Relaxed structures: Hf3SnSe6Te2

Sheets with different numbers of (100) layers were taken from layered Hf3SnSe6Te2, stacked as in the bulk. Indices refer to the conventional cell of the ordered crystal (Cm). Each sheet stands free in vacuum, and its atoms and in-plane lattice relaxed.

Hf3SnSe6Te2 (Cm), relaxed in rVV10:
{"group": "Cm", "cell": {"a": 14.474, "b": 3.829, "c": 13.754, "beta": 118.45}, "sites": [["Hf", "2a", 0.0044, 0, 0.4994], ["Hf", "2a", 0.006, 0.5, 0.251], ["Hf", "2a", 0.0114, 0, 0.0155], ["Se", "2a", 0.1248, 0.5, 0.9857], ["Se", "2a", 0.1253, 0.5, 0.4741], ["Se", "2a", 0.1281, 0, 0.724], ["Se", "2a", 0.1291, 0, 0.2374], ["Se", "2a", 0.3776, 0, 0.5088], ["Se", "2a", 0.3829, 0, 0.0289], ["Sn", "2a", 0.4969, 0, 0.7422], ["Te", "2a", 0.3555, 0.5, 0.7736], ["Te", "2a", 0.3579, 0.5, 0.2594]]}

A sheet of Hf3SnSe6Te2 (Cm), 1 layer, relaxed in r2SCAN+D3(BJ):
12
Lattice="3.8141 0 0 0 13.4119 0 0 0 16.4818" pbc="T T F"
Te 0 4.389 6.513
Te 0 11.308 6.601
Se 1.907 7.736 6.75
Se 1.907 1.104 6.962
Hf 0 6.677 8.277
Sn 1.907 10.006 8.314
Hf 1.907 3.335 8.413
Hf 0 0.101 8.581
Se 1.907 5.59 9.834
Se 0 8.878 9.864
Se 0 2.34 9.984
Se 1.907 12.3 9.973

A sheet of Hf3SnSe6Te2 (Cm), 1 layer, relaxed in rVV10:
12
Lattice="3.8222 0 0 0 13.6936 0 0 0 16.4818" pbc="T T F"
Te 0 4.482 6.469
Te 0 11.631 6.546
Se 1.911 7.847 6.698
Se 1.911 1.154 6.932
Hf 0 6.816 8.284
Sn 1.911 10.179 8.304
Hf 1.911 3.399 8.416
Hf 0 0.119 8.608
Se 1.911 5.68 9.858
Se 0 8.994 9.917
Se 0 2.408 10.018
Se 1.911 12.605 10.016

A sheet of Hf3SnSe6Te2 (Cm), 2 layers, relaxed in r2SCAN+D3(BJ):
24
Lattice="3.8088 0 0 0 13.4058 0 0 0 22.8466" pbc="T T F"
Te 0 4.384 6.472
Te 0 11.271 6.533
Se 1.904 7.689 6.734
Se 1.904 1.082 6.897
Sn 1.904 9.973 8.248
Hf 0 6.644 8.282
Hf 1.904 3.307 8.359
Hf 0 0.071 8.509
Se 1.904 5.537 9.82
Se 0 8.869 9.829
Se 0 2.306 9.919
Se 1.904 12.265 9.911
Te 1.904 1.057 12.955
Te 1.904 7.955 12.996
Se 0 4.393 13.169
Se 0 11.194 13.342
Hf 1.904 3.345 14.707
Sn 0 6.673 14.735
Hf 0 13.404 14.839
Hf 1.904 10.18 14.949
Se 0 2.252 16.263
Se 1.904 5.547 16.287
Se 0 8.972 16.357
Se 1.904 12.391 16.398

A sheet of Hf3SnSe6Te2 (Cm), 2 layers, relaxed in rVV10:
24
Lattice="3.8302 0 0 0 13.6767 0 0 0 22.8466" pbc="T T F"
Te 0 4.498 6.456
Te 0 11.582 6.478
Se 1.915 7.793 6.723
Se 1.915 1.146 6.869
Sn 1.915 10.156 8.234
Hf 0 6.786 8.338
Hf 1.915 3.379 8.374
Hf 0 0.097 8.524
Se 1.915 5.626 9.884
Se 0 9.019 9.906
Se 1.915 12.571 9.949
Se 0 2.372 9.959
Te 1.915 1.062 12.914
Te 1.915 8.166 12.92
Se 0 4.419 13.108
Se 0 11.438 13.289
Hf 1.915 3.396 14.7
Sn 0 6.768 14.716
Hf 0 13.664 14.836
Hf 1.915 10.395 14.943
Se 0 2.266 16.281
Se 1.915 5.589 16.325
Se 0 9.187 16.366
Se 1.915 12.638 16.418
